Relaxed structures: CrNi3

Superlattices of CrNi3 and WNi3 were built with (001) interfaces. Each has n planes of Cr and then n of W, and n was varied. Each stands free: its atoms and lattice relaxed, so the two kinds of layer share one in-plane lattice. The two pure crystals are given unstrained, in the same structure.

CrNi3 (P4/mmm), relaxed in GAM (VASP):
{"group": "P4/mmm", "cell": {"a": 2.464, "c": 7.21}, "sites": [["Cr", "1a", 0, 0, 0], ["Ni", "1b", 0, 0, 0.5], ["Ni", "2h", 0.5, 0.5, 0.2493]]}

CrWNi6 (P4/mmm), 1 + 1 superlattice, relaxed in PBEsol (VASP):
{"group": "P4/mmm", "cell": {"a": 2.527, "c": 13.969}, "sites": [["Cr", "1b", 0, 0, 0.5], ["Ni", "2g", 0, 0, 0.2579], ["Ni", "2h", 0.5, 0.5, 0.1366], ["Ni", "2h", 0.5, 0.5, 0.3799], ["W", "1a", 0, 0, 0]]}

CrWNi6 (P4/mmm), 1 + 1 superlattice, relaxed in GAM (VASP):
{"group": "P4/mmm", "cell": {"a": 2.579, "c": 14.003}, "sites": [["Cr", "1b", 0, 0, 0.5], ["Ni", "2g", 0, 0, 0.257], ["Ni", "2h", 0.5, 0.5, 0.1348], ["Ni", "2h", 0.5, 0.5, 0.3794], ["W", "1a", 0, 0, 0]]}

WNi3 (P4/mmm), relaxed in r2SCAN (VASP):
{"group": "P4/mmm", "cell": {"a": 2.627, "c": 6.862}, "sites": [["Ni", "1b", 0, 0, 0.5], ["Ni", "2h", 0.5, 0.5, 0.2656], ["W", "1a", 0, 0, 0]]}

WNi3 (P4/mmm), relaxed in GAM (VASP):
{"group": "P4/mmm", "cell": {"a": 2.659, "c": 6.883}, "sites": [["Ni", "1b", 0, 0, 0.5], ["Ni", "2h", 0.5, 0.5, 0.2639], ["W", "1a", 0, 0, 0]]}
